Relaxed structures: LaTl5S4

Films of LaTl5S4 were cut with (100) or (110) faces. Each has the bulk's composition, and bare surfaces. Indices refer to the conventional cell of the ordered crystal (C2/m). The in-plane lattice was held at the bulk's, and all atoms relaxed.

LaTl5S4 (C2/m), relaxed in PBEsol:
{"group": "C2/m", "cell": {"a": 18.124, "b": 4.201, "c": 8.257, "beta": 113.34}, "sites": [["La", "2c", 0, 0, 0.5], ["S", "4i", 0.0369, 0.5, 0.7559], ["S", "4i", 0.1643, 0, 0.542], ["Tl", "2a", 0, 0, 0], ["Tl", "4i", 0.1529, 0.5, 0.2944], ["Tl", "4i", 0.1993, 0.5, 0.8103]]}

LaTl5S4 (C2/m), relaxed in HSE06:
{"group": "C2/m", "cell": {"a": 18.711, "b": 4.216, "c": 8.611, "beta": 108.63}, "sites": [["La", "2c", 0, 0, 0.5], ["S", "4i", 0.0249, 0.5, 0.741], ["S", "4i", 0.1603, 0, 0.5454], ["Tl", "2a", 0, 0, 0], ["Tl", "4i", 0.1584, 0.5, 0.3131], ["Tl", "4i", 0.184, 0.5, 0.7997]]}

The (100) surface of LaTl5S4 (C2/m), 16.6 Å film, relaxed in r2SCAN:
20
Lattice="4.2345 0 0 0 8.4633 0 0 0 27.955" pbc="T T F"
Tl 0 2.173 6.247
S 2.117 0.139 6.546
Tl 0 6.584 6.597
S 0 2.419 9.215
La 2.117 0.43 9.349
S 0 6.89 9.589
Tl 2.117 4.507 10.227
S 2.117 0.595 12.3
Tl 0 2.571 12.548
Tl 0 7.017 12.489
Tl 2.117 0.004 15.407
Tl 2.117 4.022 15.466
S 0 1.98 15.655
Tl 0 6.531 17.728
S 2.117 4.149 18.366
La 0 2.145 18.606
S 2.117 0.157 18.74
S 0 2.436 21.409
Tl 2.117 4.454 21.358
Tl 2.117 0.402 21.708

The (100) surface of LaTl5S4 (C2/m), 16.6 Å film, relaxed in PBEsol:
20
Lattice="4.201 0 0 0 8.2576 0 0 0 27.955" pbc="T T F"
Tl 0 2.177 6.427
S 2.101 0.168 6.666
Tl 0 6.435 6.733
S 0 2.382 9.346
La 2.101 0.423 9.444
S 0 6.697 9.681
Tl 2.101 4.418 10.395
S 2.101 0.593 12.354
Tl 0 2.549 12.576
Tl 0 6.846 12.558
Tl 2.101 3.924 15.397
Tl 2.101 8.221 15.379
S 0 1.92 15.601
Tl 0 6.352 17.56
S 2.101 4.073 18.274
La 0 2.09 18.511
S 2.101 0.13 18.609
Tl 2.101 4.335 21.222
S 0 2.344 21.289
Tl 2.101 0.335 21.528

The (100) surface of LaTl5S4 (C2/m), 16.6 Å film, relaxed in HSE06:
20
Lattice="4.2162 0 0 0 8.5999 0 0 0 27.955" pbc="T T F"
Tl 0 2.212 6.22
S 2.108 0.184 6.495
Tl 0 6.773 6.497
S 0 2.401 9.198
La 2.108 0.406 9.309
S 0 7.013 9.511
Tl 2.108 4.547 10.081
S 2.108 0.56 12.259
Tl 0 7.12 12.417
Tl 0 2.531 12.492
Tl 2.108 0.085 15.463
Tl 2.108 4.096 15.538
S 0 2.057 15.696
Tl 0 6.67 17.874
S 2.108 4.203 18.444
La 0 2.211 18.645
S 2.108 0.216 18.757
S 0 2.433 21.46
Tl 2.108 4.443 21.458
Tl 2.108 0.405 21.735

The (110) surface of LaTl5S4 (C2/m), 8.1 Å film, relaxed in r2SCAN:
20
Lattice="8.4633 0.1544 0 -3.519 8.8193 0 0 0 20.8466" pbc="T T F"
S -1.15 8.716 6.722
Tl 3.528 6.437 6.776
Tl -0.432 6.199 7.28
S 3.637 3.847 7.759
La 4.211 1.131 8.386
Tl 0.334 0.427 8.503
S 1.729 7.328 8.935
Tl 1.497 4.141 9.617
Tl 5.367 4.979 9.707
S 6.117 2.29 10.365
S 2.404 1.059 10.482
Tl -0.365 7.188 11.14
Tl 3.505 8.026 11.23
S 3.273 4.84 11.911
Tl -0.276 2.767 12.343
La 4.31 2.217 12.461
S 1.365 8.32 13.088
Tl 5.434 5.969 13.567
S 6.152 3.451 14.125
Tl 1.474 5.73 14.07

The (110) surface of LaTl5S4 (C2/m), 8.1 Å film, relaxed in PBEsol:
20
Lattice="8.2576 0.0008 0 -3.5892 8.5806 0 0 0 20.8466" pbc="T T F"
Tl 3.055 6.212 6.747
S -1.316 8.311 6.755
Tl -0.555 5.823 7.357
S 3.574 3.656 7.646
La 4.054 0.987 8.432
Tl -3.25 8.48 8.636
S 1.448 7.004 9.115
Tl 1.42 3.873 9.502
Tl 5.197 4.816 9.579
S 5.989 2.169 10.327
S 2.269 0.915 10.52
Tl -0.528 6.85 11.268
Tl 3.249 7.792 11.345
S 3.22 4.661 11.731
Tl -0.339 3.185 12.21
La 4.204 2.098 12.415
S 1.094 8.009 13.201
Tl 5.224 5.842 13.49
S 5.985 3.355 14.092
Tl 1.613 5.454 14.1
